Computed properties of PtZrSnSe6 (P-31c)

This crystal was built from HfZrSnSe6 (P312; itself made from ZrSe2 by substitution) by replacing Hf by Pt, then rearranging the Zr and Pt atoms into a pattern of space group P-31c.

How was it computed?
r2SCAN+rVV10: meta-GGA DFT (VASP), gave the structure
HSE06: hybrid DFT (VASP), at the r2SCAN+rVV10 geometry

Computing times, on virtual CPUs of a shared Intel Xeon server
Method | k-points | One run
r2SCAN+rVV10 (VASP) | 4×4×2 | 4.4 min on 8 CPUs
B3PW91 (VASP) | 2×2×1 | 4.5 min on 4 CPUs
HSE06 (VASP) | 2×2×1 | 4.4 min on 4 CPUs
One run is the wall time to compute the 18-atom cell from scratch, at fixed geometry with those k-points, plus any analysis of its bands, orbitals and charges, which differs between methods.

A machine-learned potential finds that this structure, once disturbed, distorts and gains at least 6 meV per atom. Spin-orbit coupling is left out of the properties listed below, though the crystal holds Pt.

Where are the atoms?
The crystal is trigonal (P-31c). Its primitive cell in extended XYZ format, in Å:
18
Lattice="6.4932 0 0 -3.2466 5.6233 0 0 0 12.3403" pbc="T T T"
Se -1.02 5.613 4.641
Se 2.227 0.239 10.811
Se 1.221 1.98 1.529
Se 1.005 2.105 7.7
Se 2.025 3.872 4.641
Se 2.241 3.747 10.811
Se 4.267 0.239 1.529
Se 1.02 5.613 7.7
Se -1.005 2.105 4.641
Se 5.272 1.98 10.811
Se 4.252 3.747 1.529
Se -2.025 3.872 7.7
Zr 0 3.863 0
Zr 3.247 1.989 6.17
Pt 0 3.863 6.17
Pt 3.247 1.989 0
Sn 0 0.114 0
Sn 0 0.114 6.17

What is known of its stability?
In r2SCAN+rVV10 another ordering, of space group P-31m, lies 53 meV/atom lower.

What does the calculation predict?
Property | Method and value
Band gap (eV) | r2SCAN+rVV10 gives 0.74, HSE06 gives 1.10
Formation energy (eV/atom) | r2SCAN+rVV10 gives −0.747
Volume per atom (Å³) | r2SCAN+rVV10 gives 25.03
Harmonic-mean electron mass (m_e) | r2SCAN+rVV10 gives 0.766

In r2SCAN+rVV10 the gap is indirect; the valence edge is mainly Se p; the conduction edge is mainly Zr d, Sn s and Se p. Rev-vdW-DF2 in the program VASP disagrees on the band gap, giving 0.21 eV. The hybrid B3PW91 in the program VASP disagrees on the band gap, giving 1.55 eV.